Relaxed structures: SiGe5N8

Biaxial strain was applied to SiGe5N8 in the (010) plane. Positive strain is tensile. Indices refer to the conventional cell of the ordered crystal (Pm). On the hexagonal axes of the simpler crystal in which Ge and Si aren't told apart, (010) is of the type {0001}. The atoms and the rest of the lattice relaxed, so that the only stress is the imposed one.

SiGe5N8 (Pm), -0.75% biaxial strain in the (010) plane, relaxed in r2SCAN (VASP):
{"group": "Pm", "cell": {"a": 7.909, "b": 3.062, "c": 7.924, "beta": 119.9}, "sites": [["Ge", "1a", 0.1652, 0, 0.7629], ["Ge", "1a", 0.2352, 0, 0.4062], ["Ge", "1a", 0.5984, 0, 0.8264], ["Ge", "1b", 0.408, 0.5, 0.1719], ["Ge", "1b", 0.8289, 0.5, 0.238], ["N", "1a", 0.3329, 0, 0.027], ["N", "1a", 0.3336, 0, 0.6677], ["N", "1a", 0.7004, 0, 0.6596], ["N", "1a", 0.9721, 0, 0.308], ["N", "1b", 0.0167, 0.5, 0.6976], ["N", "1b", 0.2994, 0.5, 0.3277], ["N", "1b", 0.6696, 0.5, 0.343], ["N", "1b", 0.6751, 0.5, 0.9721], ["Si", "1b", 0.7644, 0.5, 0.5919]]}

SiGe5N8 (Pm), -0.75% biaxial strain in the (010) plane, relaxed in PBEsol (GPAW):
{"group": "Pm", "cell": {"a": 7.948, "b": 3.079, "c": 7.963, "beta": 119.89}, "sites": [["Ge", "1a", 0.1623, 0, 0.7591], ["Ge", "1a", 0.238, 0, 0.4061], ["Ge", "1a", 0.5986, 0, 0.8291], ["Ge", "1b", 0.4082, 0.5, 0.1683], ["Ge", "1b", 0.8313, 0.5, 0.2416], ["N", "1a", 0.334, 0, 0.6676], ["N", "1a", 0.3343, 0, 0.0233], ["N", "1a", 0.6974, 0, 0.6591], ["N", "1a", 0.9751, 0, 0.3141], ["N", "1b", 0.0139, 0.5, 0.697], ["N", "1b", 0.2993, 0.5, 0.3246], ["N", "1b", 0.6691, 0.5, 0.3433], ["N", "1b", 0.6772, 0.5, 0.9752], ["Si", "1b", 0.7612, 0.5, 0.5916]]}

SiGe5N8 (Pm), +0.75% biaxial strain in the (010) plane, relaxed in r2SCAN (VASP):
{"group": "Pm", "cell": {"a": 8.028, "b": 3.042, "c": 8.044, "beta": 119.9}, "sites": [["Ge", "1a", 0.1676, 0, 0.7645], ["Ge", "1a", 0.2335, 0, 0.4071], ["Ge", "1a", 0.5973, 0, 0.824], ["Ge", "1b", 0.4088, 0.5, 0.1747], ["Ge", "1b", 0.8264, 0.5, 0.2361], ["N", "1a", 0.3327, 0, 0.0277], ["N", "1a", 0.3333, 0, 0.6676], ["N", "1a", 0.7014, 0, 0.6599], ["N", "1a", 0.9715, 0, 0.3066], ["N", "1b", 0.0171, 0.5, 0.6962], ["N", "1b", 0.3007, 0.5, 0.3296], ["N", "1b", 0.6699, 0.5, 0.3432], ["N", "1b", 0.6737, 0.5, 0.9715], ["Si", "1b", 0.7662, 0.5, 0.5913]]}

SiGe5N8 (Pm), +0.75% biaxial strain in the (010) plane, relaxed in PBEsol (GPAW):
{"group": "Pm", "cell": {"a": 8.068, "b": 3.057, "c": 8.083, "beta": 119.89}, "sites": [["Ge", "1a", 0.1655, 0, 0.7618], ["Ge", "1a", 0.2357, 0, 0.4072], ["Ge", "1a", 0.5972, 0, 0.8258], ["Ge", "1b", 0.4091, 0.5, 0.1722], ["Ge", "1b", 0.8281, 0.5, 0.2386], ["N", "1a", 0.3335, 0, 0.6675], ["N", "1a", 0.3335, 0, 0.0249], ["N", "1a", 0.6991, 0, 0.6596], ["N", "1a", 0.9738, 0, 0.3107], ["N", "1b", 0.0148, 0.5, 0.6954], ["N", "1b", 0.302, 0.5, 0.3283], ["N", "1b", 0.6696, 0.5, 0.3433], ["N", "1b", 0.6745, 0.5, 0.9737], ["Si", "1b", 0.7637, 0.5, 0.591]]}

SiGe5N8 (Pm), +1.5% biaxial strain in the (010) plane, relaxed in r2SCAN (VASP):
{"group": "Pm", "cell": {"a": 8.088, "b": 3.033, "c": 8.104, "beta": 119.9}, "sites": [["Ge", "1a", 0.1688, 0, 0.7653], ["Ge", "1a", 0.2326, 0, 0.4074], ["Ge", "1a", 0.5968, 0, 0.8229], ["Ge", "1b", 0.4091, 0.5, 0.1759], ["Ge", "1b", 0.8252, 0.5, 0.2354], ["N", "1a", 0.3328, 0, 0.0281], ["N", "1a", 0.3332, 0, 0.6674], ["N", "1a", 0.7019, 0, 0.66], ["N", "1a", 0.9711, 0, 0.3061], ["N", "1b", 0.0173, 0.5, 0.6957], ["N", "1b", 0.3011, 0.5, 0.3302], ["N", "1b", 0.67, 0.5, 0.3433], ["N", "1b", 0.6731, 0.5, 0.9711], ["Si", "1b", 0.767, 0.5, 0.5911]]}

SiGe5N8 (Pm), +1.5% biaxial strain in the (010) plane, relaxed in PBEsol (GPAW):
{"group": "Pm", "cell": {"a": 8.128, "b": 3.047, "c": 8.143, "beta": 119.89}, "sites": [["Ge", "1a", 0.1669, 0, 0.763], ["Ge", "1a", 0.2346, 0, 0.4077], ["Ge", "1a", 0.5966, 0, 0.8243], ["Ge", "1b", 0.4095, 0.5, 0.1739], ["Ge", "1b", 0.8267, 0.5, 0.2373], ["N", "1a", 0.3333, 0, 0.6675], ["N", "1a", 0.3334, 0, 0.0257], ["N", "1a", 0.6998, 0, 0.6597], ["N", "1a", 0.9732, 0, 0.3094], ["N", "1b", 0.0153, 0.5, 0.6949], ["N", "1b", 0.3027, 0.5, 0.3296], ["N", "1b", 0.6698, 0.5, 0.3433], ["N", "1b", 0.6736, 0.5, 0.973], ["Si", "1b", 0.7648, 0.5, 0.5907]]}

SiGe5N8 (Pm), +1.5% biaxial strain in the (010) plane, other dimensions held, relaxed in r2SCAN (VASP):
{"group": "Pm", "cell": {"a": 8.088, "b": 3.052, "c": 8.104, "beta": 119.9}, "sites": [["Ge", "1a", 0.1689, 0, 0.7657], ["Ge", "1a", 0.2322, 0, 0.4071], ["Ge", "1a", 0.5971, 0, 0.8228], ["Ge", "1b", 0.4088, 0.5, 0.1761], ["Ge", "1b", 0.8252, 0.5, 0.235], ["N", "1a", 0.3328, 0, 0.0288], ["N", "1a", 0.3332, 0, 0.6674], ["N", "1a", 0.7026, 0, 0.66], ["N", "1a", 0.9704, 0, 0.3053], ["N", "1b", 0.018, 0.5, 0.6963], ["N", "1b", 0.3005, 0.5, 0.3303], ["N", "1b", 0.6701, 0.5, 0.3433], ["N", "1b", 0.6729, 0.5, 0.9704], ["Si", "1b", 0.7675, 0.5, 0.5913]]}

SiGe5N8 (Pm), +1.5% biaxial strain in the (010) plane, other dimensions held, relaxed in PBEsol (GPAW):
{"group": "Pm", "cell": {"a": 8.128, "b": 3.067, "c": 8.143, "beta": 119.89}, "sites": [["Ge", "1a", 0.1671, 0, 0.7635], ["Ge", "1a", 0.2342, 0, 0.4074], ["Ge", "1a", 0.5969, 0, 0.8242], ["Ge", "1b", 0.4092, 0.5, 0.1741], ["Ge", "1b", 0.8266, 0.5, 0.2369], ["N", "1a", 0.3333, 0, 0.6675], ["N", "1a", 0.3333, 0, 0.0266], ["N", "1a", 0.7005, 0, 0.6597], ["N", "1a", 0.9724, 0, 0.3084], ["N", "1b", 0.016, 0.5, 0.6955], ["N", "1b", 0.302, 0.5, 0.3298], ["N", "1b", 0.6699, 0.5, 0.3433], ["N", "1b", 0.6734, 0.5, 0.9722], ["Si", "1b", 0.7653, 0.5, 0.5909]]}
